Dy2Co2Pt6As (Amm2)

The starting structure is that of Ce2Pt8P (Amm2), with Ce replaced by Dy, the Pt on one of its sites replaced by Co, and P replaced by As.

VASP relaxed the atoms and the lattice in PBE, with PBE PAW potentials (Co, As, Dy_3, Pt), a 520 eV cutoff, Gaussian smearing of 0.1 eV and 6×5×5 k-points along the computed cell's own vectors. The spins are collinear and spin–orbit coupling is left out, so no moment has an orbital part. An atom's moment is the part within a sphere round it, so the atoms' moments needn't add up to the cell's. In a test, such moments on V to Ni lay typically 0.2 to 0.4 μB from measured ordered moments. In a test, a search of spin orders like the one below ended with antiparallel spins for three in four known antiferromagnets, and with parallel ones for seven in eight ferromagnets.

Computing times, on virtual CPUs of a shared Intel Xeon server
Method | k-points | Work | Runs | Total CPU time
PBE (VASP) | 6×5×5 | 1 cell of 11 atoms, relaxed | 6 | 5.8 h
A total includes any relaxation, mostly from another method's geometry, and further runs for band edges, spin states, other properties or references, whose cells and meshes can differ.

The 4f electrons of Dy are frozen in the core, as in Dy³⁺, so no computed moment includes theirs. By Hund's rules the free ion has 10 μB, from spin and orbit together, and a crystal's field can lower that. The PBE formation energy is against the pure elements, each relaxed by the same method, and has no fitted corrections. In a test on known compounds, such values lay typically 0.05 eV per atom from measured enthalpies, and over 0.18 in one case of ten. It doesn't show whether the crystal is stable against other compounds.

The crystal is orthorhombic, Amm2 (No. 38), with a = 4.260 Å, b = 17.639 Å, c = 5.193 Å. These and the sites are of the conventional cell, and the computed one has 11 atoms.

Element | Site | Position | Spin moment in PBE, without the 4f electrons of Dy (μB)
Co | 4d | 0, 0.2511, 0.2552 | 1.61
As | 2a | 0, 0, 0.7880 | −0.02
Dy | 4e | 1/2, 0.1216, 0.4931 | −0.08
Pt | 4d | 0, 0.1211, 0.0129 | 0.04
Pt | 4e | 1/2, 0.2145, 0.0020 | 0.15
Pt | 2b | 1/2, 0, 0.0216 | 0.01
Pt | 2a | 0, 0, 0.3503 | −0.03

Net spin moment of the 11-atom cell, without the 4f electrons of Dy: PBE gives 3.32 μB
Formation energy: PBE gives −0.656 eV/atom
Volume: PBE gives 17.74 Å³ per atom

In PBE the state given has parallel spins, and no gap or one of under 0.1 eV. Its spins started with sizes of 2.5 μB on Co. The crystal was first relaxed from a start with parallel spins, and two other patterns of signs were then tried at that geometry. The first state is the one given. The nearest other had antiparallel spins that cancel, and lay 4 meV per atom of Co above it. So small a difference leaves the true order open. The relaxation kept the symmetry of the atoms and their starting spins. Any distortions of under 0.02 Å were then averaged out.